Relaxed structures: W4CoCuAl10

The amount of Mo in W4CoCuAl10 was varied, by putting it in place of one W atom (next to 8 Al and 4 Co) in cells of 64, 32 and 16 atoms. In each cell the atoms and the lattice relaxed.

W4CoCuAl10 (P4/mmm), spin-polarized, relaxed in HSE06:
{"group": "P4/mmm", "cell": {"a": 3.763, "c": 16.432}, "sites": [["Al", "2h", 0.5, 0.5, 0.2518], ["Al", "4i", 0, 0.5, 0.1204], ["Al", "4i", 0, 0.5, 0.3814], ["Co", "1a", 0, 0, 0], ["Cu", "1b", 0, 0, 0.5], ["W", "1c", 0.5, 0.5, 0], ["W", "1d", 0.5, 0.5, 0.5], ["W", "2g", 0, 0, 0.2504]]}

W4CoCuAl10 (P4/mmm), spin-polarized, relaxed in HISS:
{"group": "P4/mmm", "cell": {"a": 3.752, "c": 16.381}, "sites": [["Al", "2h", 0.5, 0.5, 0.2521], ["Al", "4i", 0, 0.5, 0.1205], ["Al", "4i", 0, 0.5, 0.3814], ["Co", "1a", 0, 0, 0], ["Cu", "1b", 0, 0, 0.5], ["W", "1c", 0.5, 0.5, 0], ["W", "1d", 0.5, 0.5, 0.5], ["W", "2g", 0, 0, 0.2506]]}

Mo substituting for W (next to 8 Al and 4 Co) in W4CoCuAl10 (P4/mmm), 6.25% Mo, spin-polarized, relaxed in r2SCAN:
{"group": "I4/mmm", "cell": {"a": 7.515, "c": 32.752}, "sites": [["Al", "4e", 0, 0, 0.1253], ["Al", "4e", 0, 0, 0.375], ["Al", "8g", 0, 0.5, 0.1252], ["Al", "16n", 0, 0.25, 0.3097], ["Al", "16n", 0, 0.25, 0.4402], ["Al", "16n", 0, 0.25, 0.0599], ["Al", "16n", 0, 0.25, 0.1903], ["Co", "8h", 0.2485, 0.2485, 0], ["Cu", "8f", 0.25, 0.25, 0.25], ["Mo", "2b", 0, 0, 0.5], ["W", "2a", 0, 0, 0], ["W", "4c", 0, 0.5, 0], ["W", "4d", 0, 0.5, 0.25], ["W", "4e", 0, 0, 0.25], ["W", "16m", 0.2499, 0.2499, 0.3749]]}

Mo substituting for W (next to 8 Al and 4 Co) in W4CoCuAl10 (P4/mmm), 6.25% Mo, spin-polarized, relaxed in PBEsol:
{"group": "I4/mmm", "cell": {"a": 7.484, "c": 32.76}, "sites": [["Al", "4e", 0, 0, 0.1245], ["Al", "4e", 0, 0, 0.3758], ["Al", "8g", 0, 0.5, 0.1244], ["Al", "16n", 0, 0.2498, 0.4407], ["Al", "16n", 0, 0.25, 0.3099], ["Al", "16n", 0, 0.25, 0.1901], ["Al", "16n", 0, 0.2501, 0.0596], ["Co", "8h", 0.2474, 0.2474, 0], ["Cu", "8f", 0.25, 0.25, 0.25], ["Mo", "2b", 0, 0, 0.5], ["W", "2a", 0, 0, 0], ["W", "4c", 0, 0.5, 0], ["W", "4d", 0, 0.5, 0.25], ["W", "4e", 0, 0, 0.25], ["W", "16m", 0.2499, 0.2499, 0.3749]]}

Mo substituting for W (next to 8 Al and 4 Co) in W4CoCuAl10 (P4/mmm), 12.5% Mo, spin-polarized, relaxed in r2SCAN:
{"group": "I4/mmm", "cell": {"a": 5.315, "c": 32.752}, "sites": [["Al", "4e", 0, 0, 0.1251], ["Al", "4e", 0, 0, 0.3748], ["Al", "16m", 0.25, 0.25, 0.4401], ["Al", "16m", 0.25, 0.25, 0.3097], ["Co", "4c", 0, 0.5, 0], ["Cu", "4d", 0, 0.5, 0.25], ["Mo", "2a", 0, 0, 0], ["W", "2b", 0, 0, 0.5], ["W", "4e", 0, 0, 0.25], ["W", "8g", 0, 0.5, 0.1251]]}

Mo substituting for W (next to 8 Al and 4 Co) in W4CoCuAl10 (P4/mmm), 12.5% Mo, spin-polarized, relaxed in PBEsol:
{"group": "I4/mmm", "cell": {"a": 5.293, "c": 32.747}, "sites": [["Al", "4e", 0, 0, 0.1244], ["Al", "4e", 0, 0, 0.3756], ["Al", "16m", 0.2499, 0.2499, 0.0594], ["Al", "16m", 0.25, 0.25, 0.3099], ["Co", "4c", 0, 0.5, 0], ["Cu", "4d", 0, 0.5, 0.25], ["Mo", "2a", 0, 0, 0], ["W", "2b", 0, 0, 0.5], ["W", "4e", 0, 0, 0.25], ["W", "8g", 0, 0.5, 0.125]]}

Mo substituting for W (next to 8 Al and 4 Co) in W4CoCuAl10 (P4/mmm), 25% Mo, spin-polarized, relaxed in r2SCAN:
{"group": "P4/mmm", "cell": {"a": 3.759, "c": 16.375}, "sites": [["Al", "2h", 0.5, 0.5, 0.25], ["Al", "4i", 0, 0.5, 0.1198], ["Al", "4i", 0, 0.5, 0.3805], ["Co", "1a", 0, 0, 0], ["Cu", "1b", 0, 0, 0.5], ["Mo", "1c", 0.5, 0.5, 0], ["W", "1d", 0.5, 0.5, 0.5], ["W", "2g", 0, 0, 0.2502]]}

Mo substituting for W (next to 8 Al and 4 Co) in W4CoCuAl10 (P4/mmm), 25% Mo, spin-polarized, relaxed in PBEsol:
{"group": "P4/mmm", "cell": {"a": 3.744, "c": 16.358}, "sites": [["Al", "2h", 0.5, 0.5, 0.248], ["Al", "4i", 0, 0.5, 0.1183], ["Al", "4i", 0, 0.5, 0.3801], ["Co", "1a", 0, 0, 0], ["Cu", "1b", 0, 0, 0.5], ["Mo", "1c", 0.5, 0.5, 0], ["W", "1d", 0.5, 0.5, 0.5], ["W", "2g", 0, 0, 0.2499]]}

Mo substituting for W (next to 8 Al and 4 Co) in W4CoCuAl10 (P4/mmm), 25% Mo, spin-polarized, relaxed in HSE06:
{"group": "P4/mmm", "cell": {"a": 3.763, "c": 16.428}, "sites": [["Al", "2h", 0.5, 0.5, 0.2512], ["Al", "4i", 0, 0.5, 0.1202], ["Al", "4i", 0, 0.5, 0.3813], ["Co", "1a", 0, 0, 0], ["Cu", "1b", 0, 0, 0.5], ["Mo", "1c", 0.5, 0.5, 0], ["W", "1d", 0.5, 0.5, 0.5], ["W", "2g", 0, 0, 0.2503]]}

Mo substituting for W (next to 8 Al and 4 Co) in W4CoCuAl10 (P4/mmm), 25% Mo, spin-polarized, relaxed in HISS:
{"group": "P4/mmm", "cell": {"a": 3.753, "c": 16.374}, "sites": [["Al", "2h", 0.5, 0.5, 0.2513], ["Al", "4i", 0, 0.5, 0.1203], ["Al", "4i", 0, 0.5, 0.3814], ["Co", "1a", 0, 0, 0], ["Cu", "1b", 0, 0, 0.5], ["Mo", "1c", 0.5, 0.5, 0], ["W", "1d", 0.5, 0.5, 0.5], ["W", "2g", 0, 0, 0.2504]]}
